Al3Sb2As (I-4m2)

Al3Sb2As was built from Al3Sb2Bi (I-4m2; itself made from AlSb by substitution) by replacing Bi by As.

Method
We optimised the atoms and lattice with plane-wave PBE in VASP, keeping the symmetry. We then ran the hybrid HSE06@PBE (GPAW) and r2SCAN (GPAW) on the result. For comparison we relaxed it with the machine-learned potential PET-OMat-S.

Computing times, on virtual CPUs of a shared server
Method | k-points | One run
PBE (VASP) | 5×5×5 | not given
r2SCAN (GPAW) | 5×5×5 | 4.9 min on 4 CPUs
HSE06@PBE (GPAW) | 3×3×3 | 2.5 min on 2 CPUs
PET-OMat-S | n/a | under 1 s on 1 CPU
One run is the wall time to compute the 6-atom cell from scratch, at fixed geometry with those k-points, plus any analysis of its bands, orbitals and charges, which differs between methods.

Structure
The crystal is tetragonal (I-4m2). Its primitive cell in POSCAR format:
Al3Sb2As
1.0
0 -4.2999 0
-4.2999 0 0
2.1499 -2.1499 -9.0599
Al Sb As
3 2 1
Direct
0.825 0.175 0.3501
0.175 0.825 0.6499
0.5 0.5 0
0.0876 0.4124 0.8249
0.4124 0.0876 0.1751
0.75 0.75 0.5

Properties
Property | Method and value
Band gap (eV) | PBE gives 0.88, HSE06@PBE gives 1.53, r2SCAN gives 1.30
Formation energy (eV/atom) | PBE gives −0.240, PET-OMat-S gives −0.233
Volume per atom (Å³) | PBE gives 27.92, PET-OMat-S gives 27.88
Bulk modulus (GPa) | PBE gives 54, PET-OMat-S gives 54
Harmonic-mean electron mass (m_e) | PBE gives 0.103
Harmonic-mean hole mass (m_e) | PBE gives 0.17
Shear modulus (GPa) | PBE gives 32, PET-OMat-S gives 31
Highest TO phonon at Γ (cm⁻¹) | PBE gives 341, PET-OMat-S gives 343

In PBE the gap is direct; the valence edge is mainly Sb p; the conduction edge is mainly Al s and As s.

Stability
At 0 K, PBE finds no imaginary vibration at the zone centre.